Relaxed structures: Sr2TiNbO6

In Sr2TiNbO6, every Ti atom was replaced by Sn, Hf or Pb. Each began in the structure of Sr2TiNbO6, and the atoms and the lattice relaxed within its symmetry.

Sr2TiNbO6 (P4/mmm), unstable to distortion according to a learned potential, relaxed in rSCAN (VASP):
{"group": "P4/mmm", "cell": {"a": 3.996, "c": 7.974}, "sites": [["Nb", "1a", 0, 0, 0], ["O", "2e", 0, 0.5, 0.5], ["O", "2f", 0, 0.5, 0], ["O", "2g", 0, 0, 0.2536], ["Sr", "2h", 0.5, 0.5, 0.2663], ["Ti", "1b", 0, 0, 0.5]]}

Sr2TiNbO6 (P4/mmm), unstable to distortion according to a learned potential, relaxed in WC (SIESTA):
{"group": "P4/mmm", "cell": {"a": 3.972, "c": 7.93}, "sites": [["Nb", "1a", 0, 0, 0], ["O", "2e", 0, 0.5, 0.5], ["O", "2f", 0, 0.5, 0], ["O", "2g", 0, 0, 0.2523], ["Sr", "2h", 0.5, 0.5, 0.2648], ["Ti", "1b", 0, 0, 0.5]]}

Sr2SnNbO6 (P4/mmm), unstable to distortion according to a learned potential, relaxed in rSCAN (VASP):
{"group": "P4/mmm", "cell": {"a": 4.056, "c": 8.197}, "sites": [["Nb", "1a", 0, 0, 0], ["O", "2e", 0, 0.5, 0.5], ["O", "2f", 0, 0.5, 0], ["O", "2g", 0, 0, 0.2515], ["Sn", "1b", 0, 0, 0.5], ["Sr", "2h", 0.5, 0.5, 0.2523]]}

Sr2SnNbO6 (P4/mmm), unstable to distortion according to a learned potential, relaxed in WC (SIESTA):
{"group": "P4/mmm", "cell": {"a": 4.084, "c": 8.188}, "sites": [["Nb", "1a", 0, 0, 0], ["O", "2e", 0, 0.5, 0.5], ["O", "2f", 0, 0.5, 0], ["O", "2g", 0, 0, 0.242], ["Sn", "1b", 0, 0, 0.5], ["Sr", "2h", 0.5, 0.5, 0.251]]}

Sr2HfNbO6 (P4/mmm), unstable to distortion according to a learned potential, relaxed in rSCAN (VASP):
{"group": "P4/mmm", "cell": {"a": 4.076, "c": 8.196}, "sites": [["Hf", "1b", 0, 0, 0.5], ["Nb", "1a", 0, 0, 0], ["O", "2e", 0, 0.5, 0.5], ["O", "2f", 0, 0.5, 0], ["O", "2g", 0, 0, 0.2497], ["Sr", "2h", 0.5, 0.5, 0.2506]]}

Sr2HfNbO6 (P4/mmm), unstable to distortion according to a learned potential, relaxed in WC (SIESTA):
{"group": "P4/mmm", "cell": {"a": 4.064, "c": 8.156}, "sites": [["Hf", "1b", 0, 0, 0.5], ["Nb", "1a", 0, 0, 0], ["O", "2e", 0, 0.5, 0.5], ["O", "2f", 0, 0.5, 0], ["O", "2g", 0, 0, 0.2473], ["Sr", "2h", 0.5, 0.5, 0.249]]}

Sr2PbNbO6 (P4/mmm), unstable to distortion according to a learned potential, relaxed in rSCAN (VASP):
{"group": "P4/mmm", "cell": {"a": 4.201, "c": 8.456}, "sites": [["Nb", "1a", 0, 0, 0], ["O", "2e", 0, 0.5, 0.5], ["O", "2f", 0, 0.5, 0], ["O", "2g", 0, 0, 0.2296], ["Pb", "1b", 0, 0, 0.5], ["Sr", "2h", 0.5, 0.5, 0.2546]]}

Sr2PbNbO6 (P4/mmm), unstable to distortion according to a learned potential, relaxed in WC (SIESTA):
{"group": "P4/mmm", "cell": {"a": 4.192, "c": 8.458}, "sites": [["Nb", "1a", 0, 0, 0], ["O", "2e", 0, 0.5, 0.5], ["O", "2f", 0, 0.5, 0], ["O", "2g", 0, 0, 0.2269], ["Pb", "1b", 0, 0, 0.5], ["Sr", "2h", 0.5, 0.5, 0.2539]]}

Sr2PbNbO6 (P4/mmm), held on the lattice of Sr2TiNbO6, relaxed in r2SCAN (VASP):
{"group": "P4/mmm", "cell": {"a": 3.982, "c": 7.954}, "sites": [["Nb", "1a", 0, 0, 0], ["O", "2e", 0, 0.5, 0.5], ["O", "2f", 0, 0.5, 0], ["O", "2g", 0, 0, 0.2363], ["Pb", "1b", 0, 0, 0.5], ["Sr", "2h", 0.5, 0.5, 0.2451]]}

Sr2PbNbO6 (P4/mmm), held on the lattice of Sr2TiNbO6, relaxed in PBEsol (VASP):
{"group": "P4/mmm", "cell": {"a": 3.963, "c": 7.916}, "sites": [["Nb", "1a", 0, 0, 0], ["O", "2e", 0, 0.5, 0.5], ["O", "2f", 0, 0.5, 0], ["O", "2g", 0, 0, 0.2368], ["Pb", "1b", 0, 0, 0.5], ["Sr", "2h", 0.5, 0.5, 0.2444]]}

Sr2PbNbO6 (P4/mmm), held on the lattice of Sr2TiNbO6, relaxed in rSCAN (VASP):
{"group": "P4/mmm", "cell": {"a": 3.996, "c": 7.974}, "sites": [["Nb", "1a", 0, 0, 0], ["O", "2e", 0, 0.5, 0.5], ["O", "2f", 0, 0.5, 0], ["O", "2g", 0, 0, 0.2376], ["Pb", "1b", 0, 0, 0.5], ["Sr", "2h", 0.5, 0.5, 0.246]]}

Sr2PbNbO6 (P4/mmm), held on the lattice of Sr2TiNbO6, relaxed in WC (SIESTA):
{"group": "P4/mmm", "cell": {"a": 3.972, "c": 7.93}, "sites": [["Nb", "1a", 0, 0, 0], ["O", "2e", 0, 0.5, 0.5], ["O", "2f", 0, 0.5, 0], ["O", "2g", 0, 0, 0.2355], ["Pb", "1b", 0, 0, 0.5], ["Sr", "2h", 0.5, 0.5, 0.2479]]}
